Relaxed structures: MoP

Hydrostatic pressure was applied to MoP. The atoms and the lattice relaxed at each pressure.

MoP (P-6m2), at 2.5 GPa, relaxed in PBEsol (VASP):
{"group": "P-6m2", "cell": {"a": 3.194, "c": 3.168}, "sites": [["Mo", "1e", "2/3", "1/3", 0], ["P", "1b", 0, 0, 0.5]]}

MoP (P-6m2), at 5 GPa, relaxed in PBEsol (VASP):
{"group": "P-6m2", "cell": {"a": 3.182, "c": 3.161}, "sites": [["Mo", "1e", "2/3", "1/3", 0], ["P", "1b", 0, 0, 0.5]]}

MoP (P-6m2), at 10 GPa, relaxed in PBEsol (VASP):
{"group": "P-6m2", "cell": {"a": 3.158, "c": 3.15}, "sites": [["Mo", "1e", "2/3", "1/3", 0], ["P", "1b", 0, 0, 0.5]]}
